Relaxed structures: AuSCl

In AuSCl, every S atom was replaced by O or Se. Each began in the structure of AuSCl, and the atoms and the lattice relaxed within its symmetry.

AuSCl (P-1), relaxed in r2SCAN+D3(BJ) (our DFT code):
{"group": "P-1", "cell": {"a": 5.262, "b": 5.43, "c": 5.718, "alpha": 77.43, "beta": 63.32, "gamma": 87.33}, "sites": [["Au", "1a", 0, 0, 0], ["Au", "1g", 0, 0.5, 0.5], ["Cl", "2i", 0.3544, 0.3035, 0.886], ["S", "2i", 0.1489, 0.0963, 0.5289]]}

AuSCl (P-1), relaxed in rVV10 (our DFT code):
{"group": "P-1", "cell": {"a": 5.244, "b": 5.518, "c": 5.804, "alpha": 99.46, "beta": 116.77, "gamma": 93.13}, "sites": [["Au", "1a", 0, 0, 0], ["Au", "1h", 0.5, 0.5, 0.5], ["Cl", "2i", 0.2461, 0.6951, 0.8869], ["S", "2i", 0.3194, 0.0951, 0.4725]]}

AuSCl (P-1), relaxed in optB86b-vdW (VASP):
{"group": "P-1", "cell": {"a": 5.241, "b": 5.445, "c": 5.728, "alpha": 77.06, "beta": 63.35, "gamma": 86.99}, "sites": [["Au", "1a", 0, 0, 0], ["Au", "1g", 0, 0.5, 0.5], ["Cl", "2i", 0.3586, 0.3036, 0.8842], ["S", "2i", 0.154, 0.0949, 0.5261]]}

AuSCl (P-1), relaxed in optPBE-vdW (VASP):
{"group": "P-1", "cell": {"a": 5.432, "b": 5.501, "c": 5.811, "alpha": 77.65, "beta": 63.91, "gamma": 87.93}, "sites": [["Au", "1a", 0, 0, 0], ["Au", "1g", 0, 0.5, 0.5], ["Cl", "2i", 0.3529, 0.2999, 0.8877], ["S", "2i", 0.1466, 0.0975, 0.5296]]}

AuSCl (P-1), relaxed in r2SCAN+rVV10 (VASP):
{"group": "P-1", "cell": {"a": 5.234, "b": 5.423, "c": 5.714, "alpha": 77.32, "beta": 63.35, "gamma": 87.07}, "sites": [["Au", "1a", 0, 0, 0], ["Au", "1g", 0, 0.5, 0.5], ["Cl", "2i", 0.3552, 0.3038, 0.8861], ["S", "2i", 0.1501, 0.095, 0.5283]]}

AuSCl (P-1), relaxed in HSE06+D3(BJ) (our DFT code):
{"group": "P-1", "cell": {"a": 5.152, "b": 5.425, "c": 5.655, "alpha": 77.93, "beta": 64.01, "gamma": 86.96}, "sites": [["Au", "1a", 0, 0, 0], ["Au", "1g", 0, 0.5, 0.5], ["Cl", "2i", 0.35, 0.3018, 0.8938], ["S", "2i", 0.1501, 0.0945, 0.531]]}

AuSCl (P-1), relaxed in LDA (SIESTA):
{"group": "P-1", "cell": {"a": 4.92, "b": 5.41, "c": 5.515, "alpha": 100.58, "beta": 115.15, "gamma": 95.35}, "sites": [["Au", "1a", 0, 0, 0], ["Au", "1h", 0.5, 0.5, 0.5], ["Cl", "2i", 0.2505, 0.6876, 0.8754], ["S", "2i", 0.3124, 0.0874, 0.4847]]}

AuOCl (P-1), relaxed in r2SCAN+D3(BJ) (our DFT code):
{"group": "P-1", "cell": {"a": 3.934, "b": 4.865, "c": 5.762, "alpha": 87.19, "beta": 87.63, "gamma": 87.2}, "sites": [["Au", "1a", 0, 0, 0], ["Au", "1f", 0.5, 0, 0.5], ["Cl", "2i", 0.3412, 0.6987, 0.2228], ["O", "2i", 0.1666, 0.8142, 0.7155]]}

AuOCl (P-1), relaxed in rVV10 (our DFT code):
{"group": "P-1", "cell": {"a": 3.957, "b": 4.826, "c": 5.892, "alpha": 87.76, "beta": 87.36, "gamma": 85.57}, "sites": [["Au", "1a", 0, 0, 0], ["Au", "1f", 0.5, 0, 0.5], ["Cl", "2i", 0.3583, 0.6846, 0.2154], ["O", "2i", 0.1587, 0.8125, 0.7085]]}

AuOCl (P-1), relaxed in HSE06+D3(BJ) (our DFT code):
{"group": "P-1", "cell": {"a": 4.013, "b": 4.779, "c": 5.704, "alpha": 85.9, "beta": 86.6, "gamma": 88.61}, "sites": [["Au", "1a", 0, 0, 0], ["Au", "1f", 0.5, 0, 0.5], ["Cl", "2i", 0.3305, 0.706, 0.2275], ["O", "2i", 0.1705, 0.8095, 0.7221]]}

AuSeCl (P-1), relaxed in rVV10 (our DFT code):
{"group": "P-1", "cell": {"a": 5.492, "b": 5.765, "c": 5.897, "alpha": 103.05, "beta": 115.22, "gamma": 91.53}, "sites": [["Au", "1a", 0, 0, 0], ["Au", "1h", 0.5, 0.5, 0.5], ["Cl", "2i", 0.2424, 0.7033, 0.8835], ["Se", "2i", 0.3073, 0.1071, 0.4882]]}

AuSeCl (P-1), relaxed in optB86b-vdW (VASP):
{"group": "P-1", "cell": {"a": 5.479, "b": 5.681, "c": 5.905, "alpha": 103.51, "beta": 116.2, "gamma": 91.55}, "sites": [["Au", "1a", 0, 0, 0], ["Au", "1h", 0.5, 0.5, 0.5], ["Cl", "2i", 0.2396, 0.7046, 0.8825], ["Se", "2i", 0.3071, 0.1061, 0.4878]]}

AuSeCl (P-1), relaxed in optPBE-vdW (VASP):
{"group": "P-1", "cell": {"a": 5.638, "b": 5.748, "c": 6.105, "alpha": 103.24, "beta": 117.31, "gamma": 90.7}, "sites": [["Au", "1a", 0, 0, 0], ["Au", "1h", 0.5, 0.5, 0.5], ["Cl", "2i", 0.2396, 0.7079, 0.8896], ["Se", "2i", 0.3089, 0.1083, 0.4815]]}

AuSeCl (P-1), relaxed in r2SCAN+rVV10 (VASP):
{"group": "P-1", "cell": {"a": 5.466, "b": 5.651, "c": 5.884, "alpha": 103.19, "beta": 116.21, "gamma": 91.4}, "sites": [["Au", "1a", 0, 0, 0], ["Au", "1h", 0.5, 0.5, 0.5], ["Cl", "2i", 0.2371, 0.7025, 0.8843], ["Se", "2i", 0.3085, 0.1061, 0.4845]]}

AuSeCl (P-1), relaxed in HSE06+D3(BJ) (our DFT code):
{"group": "P-1", "cell": {"a": 5.352, "b": 5.635, "c": 5.842, "alpha": 102.23, "beta": 116.07, "gamma": 91.53}, "sites": [["Au", "1a", 0, 0, 0], ["Au", "1h", 0.5, 0.5, 0.5], ["Cl", "2i", 0.2402, 0.7019, 0.8934], ["Se", "2i", 0.3053, 0.1042, 0.4819]]}

AuSeCl (P-1), relaxed in LDA (SIESTA):
{"group": "P-1", "cell": {"a": 5.277, "b": 5.659, "c": 5.692, "alpha": 107.23, "beta": 93.85, "gamma": 114.35}, "sites": [["Au", "1a", 0, 0, 0], ["Au", "1h", 0.5, 0.5, 0.5], ["Cl", "2i", 0.2372, 0.853, 0.6995], ["Se", "2i", 0.309, 0.5112, 0.1025]]}

AuSeCl (P-1), held on the lattice of AuSCl, relaxed in r2SCAN+D3(BJ) (our DFT code):
{"group": "P-1", "cell": {"a": 5.262, "b": 5.43, "c": 5.718, "alpha": 77.43, "beta": 63.32, "gamma": 87.34}, "sites": [["Au", "1a", 0, 0, 0], ["Au", "1g", 0, 0.5, 0.5], ["Cl", "2i", 0.3504, 0.3049, 0.8952], ["Se", "2i", 0.1913, 0.0944, 0.5103]]}

AuSeCl (P-1), held on the lattice of AuSCl, relaxed in rVV10 (our DFT code):
{"group": "P-1", "cell": {"a": 5.244, "b": 5.518, "c": 5.804, "alpha": 99.46, "beta": 116.77, "gamma": 93.13}, "sites": [["Au", "1a", 0, 0, 0], ["Au", "1h", 0.5, 0.5, 0.5], ["Cl", "2i", 0.2518, 0.6937, 0.8976], ["Se", "2i", 0.294, 0.0931, 0.4919]]}

AuSeCl (P-1), held on the lattice of AuSCl, relaxed in HSE06+D3(BJ) (our DFT code):
{"group": "P-1", "cell": {"a": 5.151, "b": 5.424, "c": 5.657, "alpha": 77.93, "beta": 63.98, "gamma": 86.92}, "sites": [["Au", "1a", 0, 0, 0], ["Au", "1g", 0, 0.5, 0.5], ["Cl", "2i", 0.3472, 0.3023, 0.9027], ["Se", "2i", 0.1927, 0.0922, 0.5123]]}
